Relaxed structures: CdSiP2

Biaxial strain was applied to CdSiP2 in the (001) plane. Positive strain is tensile. The atoms and the rest of the lattice relaxed, so that the only stress is the imposed one.

CdSiP2 (I-42d), relaxed in OFR2 (VASP):
{"group": "I-42d", "cell": {"a": 5.671, "c": 10.469}, "sites": [["Cd", "4a", 0, 0, 0], ["P", "8d", 0.2053, 0.75, 0.625], ["Si", "4b", 0, 0, 0.5]]}

CdSiP2 (I-42d), -1.5% biaxial strain in the (001) plane, relaxed in HSE06 (our DFT code):
{"group": "I-42d", "cell": {"a": 5.608, "c": 10.67}, "sites": [["Cd", "4a", 0, 0, 0], ["P", "8d", 0.2044, 0.75, 0.625], ["Si", "4b", 0, 0, 0.5]]}

CdSiP2 (I-42d), -1.5% biaxial strain in the (001) plane, relaxed in PBEsol (VASP):
{"group": "I-42d", "cell": {"a": 5.565, "c": 10.692}, "sites": [["Cd", "4a", 0, 0, 0], ["P", "8d", 0.2075, 0.75, 0.625], ["Si", "4b", 0, 0, 0.5]]}

CdSiP2 (I-42d), -1.5% biaxial strain in the (001) plane, relaxed in OFR2 (VASP):
{"group": "I-42d", "cell": {"a": 5.586, "c": 10.661}, "sites": [["Cd", "4a", 0, 0, 0], ["P", "8d", 0.2061, 0.75, 0.625], ["Si", "4b", 0, 0, 0.5]]}

CdSiP2 (I-42d), -0.75% biaxial strain in the (001) plane, relaxed in HSE06 (our DFT code):
{"group": "I-42d", "cell": {"a": 5.651, "c": 10.579}, "sites": [["Cd", "4a", 0, 0, 0], ["P", "8d", 0.2039, 0.75, 0.625], ["Si", "4b", 0, 0, 0.5]]}

CdSiP2 (I-42d), -0.75% biaxial strain in the (001) plane, relaxed in PBEsol (VASP):
{"group": "I-42d", "cell": {"a": 5.607, "c": 10.598}, "sites": [["Cd", "4a", 0, 0, 0], ["P", "8d", 0.2072, 0.75, 0.625], ["Si", "4b", 0, 0, 0.5]]}

CdSiP2 (I-42d), -0.75% biaxial strain in the (001) plane, relaxed in r2SCAN (our DFT code):
{"group": "I-42d", "cell": {"a": 5.652, "c": 10.576}, "sites": [["Cd", "4a", 0, 0, 0], ["P", "8d", 0.2043, 0.75, 0.625], ["Si", "4b", 0, 0, 0.5]]}

CdSiP2 (I-42d), -0.75% biaxial strain in the (001) plane, relaxed in OFR2 (VASP):
{"group": "I-42d", "cell": {"a": 5.629, "c": 10.566}, "sites": [["Cd", "4a", 0, 0, 0], ["P", "8d", 0.2057, 0.75, 0.625], ["Si", "4b", 0, 0, 0.5]]}

CdSiP2 (I-42d), +0.75% biaxial strain in the (001) plane, relaxed in HSE06 (our DFT code):
{"group": "I-42d", "cell": {"a": 5.736, "c": 10.391}, "sites": [["Cd", "4a", 0, 0, 0], ["P", "8d", 0.2029, 0.75, 0.625], ["Si", "4b", 0, 0, 0.5]]}

CdSiP2 (I-42d), +0.75% biaxial strain in the (001) plane, relaxed in PBEsol (VASP):
{"group": "I-42d", "cell": {"a": 5.692, "c": 10.404}, "sites": [["Cd", "4a", 0, 0, 0], ["P", "8d", 0.2063, 0.75, 0.625], ["Si", "4b", 0, 0, 0.5]]}

CdSiP2 (I-42d), +0.75% biaxial strain in the (001) plane, relaxed in r2SCAN (our DFT code):
{"group": "I-42d", "cell": {"a": 5.737, "c": 10.385}, "sites": [["Cd", "4a", 0, 0, 0], ["P", "8d", 0.2033, 0.75, 0.625], ["Si", "4b", 0, 0, 0.5]]}

CdSiP2 (I-42d), +0.75% biaxial strain in the (001) plane, relaxed in OFR2 (VASP):
{"group": "I-42d", "cell": {"a": 5.714, "c": 10.37}, "sites": [["Cd", "4a", 0, 0, 0], ["P", "8d", 0.2048, 0.75, 0.625], ["Si", "4b", 0, 0, 0.5]]}

CdSiP2 (I-42d), +1.5% biaxial strain in the (001) plane, relaxed in HSE06 (our DFT code):
{"group": "I-42d", "cell": {"a": 5.779, "c": 10.294}, "sites": [["Cd", "4a", 0, 0, 0], ["P", "8d", 0.2024, 0.75, 0.625], ["Si", "4b", 0, 0, 0.5]]}

CdSiP2 (I-42d), +1.5% biaxial strain in the (001) plane, relaxed in PBEsol (VASP):
{"group": "I-42d", "cell": {"a": 5.734, "c": 10.304}, "sites": [["Cd", "4a", 0, 0, 0], ["P", "8d", 0.2059, 0.75, 0.625], ["Si", "4b", 0, 0, 0.5]]}

CdSiP2 (I-42d), +1.5% biaxial strain in the (001) plane, relaxed in r2SCAN (our DFT code):
{"group": "I-42d", "cell": {"a": 5.78, "c": 10.286}, "sites": [["Cd", "4a", 0, 0, 0], ["P", "8d", 0.2028, 0.75, 0.625], ["Si", "4b", 0, 0, 0.5]]}

CdSiP2 (I-42d), +1.5% biaxial strain in the (001) plane, relaxed in OFR2 (VASP):
{"group": "I-42d", "cell": {"a": 5.757, "c": 10.268}, "sites": [["Cd", "4a", 0, 0, 0], ["P", "8d", 0.2043, 0.75, 0.625], ["Si", "4b", 0, 0, 0.5]]}

CdSiP2 (I-42d), +1.5% biaxial strain in the (001) plane, other dimensions held, relaxed in HSE06 (our DFT code):
{"group": "I-42d", "cell": {"a": 5.779, "c": 10.486}, "sites": [["Cd", "4a", 0, 0, 0], ["P", "8d", 0.2022, 0.75, 0.625], ["Si", "4b", 0, 0, 0.5]]}

CdSiP2 (I-42d), +1.5% biaxial strain in the (001) plane, other dimensions held, relaxed in PBEsol (VASP):
{"group": "I-42d", "cell": {"a": 5.734, "c": 10.502}, "sites": [["Cd", "4a", 0, 0, 0], ["P", "8d", 0.2058, 0.75, 0.625], ["Si", "4b", 0, 0, 0.5]]}

CdSiP2 (I-42d), +1.5% biaxial strain in the (001) plane, other dimensions held, relaxed in r2SCAN (our DFT code):
{"group": "I-42d", "cell": {"a": 5.78, "c": 10.481}, "sites": [["Cd", "4a", 0, 0, 0], ["P", "8d", 0.2027, 0.75, 0.625], ["Si", "4b", 0, 0, 0.5]]}

CdSiP2 (I-42d), +1.5% biaxial strain in the (001) plane, other dimensions held, relaxed in OFR2 (VASP):
{"group": "I-42d", "cell": {"a": 5.757, "c": 10.469}, "sites": [["Cd", "4a", 0, 0, 0], ["P", "8d", 0.2043, 0.75, 0.625], ["Si", "4b", 0, 0, 0.5]]}
